Tetragonal MgZn4Te5 from first principles

This crystal was derived from MgZn4O5 (I-4; itself made from ZnO by substitution) by replacing O by Se, then replacing Se by Te.

How was it computed?
Our DFT code relaxed the cell in r2SCAN, with our DFT code's soft PAW datasets, plane waves to 500 eV, Gaussian smearing of 0.02 eV. That geometry also served for the hybrid HSE06 (our DFT code). A copy was also relaxed with PBEsol (our DFT code).

Computing times, on virtual CPUs of a shared AMD EPYC server
Method | k-points | One run
r2SCAN (our DFT code) | 5×5×5 | 1.7 min on 1 CPU
PBEsol (our DFT code) | 5×5×5 | 60 s on 1 CPU
GLLB-SC (GPAW) | 5×5×5 | not given
r2SCAN0 (our DFT code) | 3×3×3 | 71 s on 2 CPUs
HSE06 (our DFT code) | 3×3×3 | 54 s on 2 CPUs
One run is the wall time to compute the 10-atom cell from scratch, at fixed geometry with those k-points, plus any analysis of its bands, orbitals and charges, which differs between methods.

Spin-orbit coupling is left out of the properties listed below, though the crystal holds Te.

Where are the atoms?
The crystal is tetragonal (I-4). Its primitive cell in fractional coordinates:
a, b, c = 7.574, 7.574, 7.574 Å; α, β, γ = 99.62°, 99.62°, 131.75°
Te 0.866 0.5554 0.8979
Te 0.6575 0.9682 0.1021
Te 0.4446 0.3425 0.3107
Te 0.25 0.75 0.5
Te 0.0318 0.134 0.6893
Mg 0.5 0.5 0
Zn 0.8996 0.6961 0.5973
Zn 0.6976 0.1004 0.7965
Zn 0.3039 0.9011 0.2035
Zn 0.0989 0.3024 0.4027

What is known of its stability?
At 0 K, r2SCAN finds no imaginary vibration at the zone centre.

What does the calculation predict?
Band gap (eV): r2SCAN gives 2.02, HSE06 gives 2.42, PBEsol gives 1.44
Formation energy (eV/atom): r2SCAN gives −0.655, PBEsol gives −0.477
Volume per atom (Å³): r2SCAN gives 29.58, PBEsol gives 28.95
Mean static permittivity: r2SCAN gives 9.8, PBEsol gives 10.7
Harmonic-mean electron mass (m_e): r2SCAN gives 0.132

In r2SCAN the gap is direct; the valence edge is mainly Te p; the conduction edge is mainly Zn s and Te s. r2SCAN0 typically makes a semiconductor's gap 0.7 eV too wide. The hybrid r2SCAN0 in our DFT code disagrees on the band gap, giving 3.39 eV.